Relaxed structures from a DFT study of GaN (P63mc) with Zn on 6.25% of the Ga sites (2.7×10²¹ cm⁻³); periodic array of neutral dopants, at the undoped r2SCAN lattice

They can include metastable forms, forms that only their symmetry keeps from distorting, and reference structures, such as a clean host or a free molecule. Many lattices were held, and may come from another functional.

A doped cell (Ga15ZnN16), relaxed in r2SCAN on the undoped crystal's lattice:
{"group": "P3m1", "cell": {"a": 6.368, "c": 10.369}, "sites": [["Ga", "1a", 0, 0, 0.2505], ["Ga", "1a", 0, 0, 0.7501], ["Ga", "1b", "1/3", "2/3", 0.0007], ["Ga", "3d", 0.0012, 0.5006, 0.2496], ["Ga", "3d", 0.3331, 0.1666, 0.0001], ["Ga", "3d", 0.3342, 0.1671, 0.4998], ["Ga", "3d", 0.5002, 0.0004, 0.7498], ["N", "1a", 0, 0, 0.0622], ["N", "1a", 0, 0, 0.5615], ["N", "1b", "1/3", "2/3", 0.3058], ["N", "1b", "1/3", "2/3", 0.812], ["N", "3d", 0.3325, 0.1663, 0.8123], ["N", "3d", 0.3336, 0.1668, 0.3116], ["N", "3d", 0.5005, 0.0009, 0.0609], ["N", "3d", 0.5035, 0.007, 0.5637], ["Zn", "1b", "1/3", "2/3", 0.4975]]}
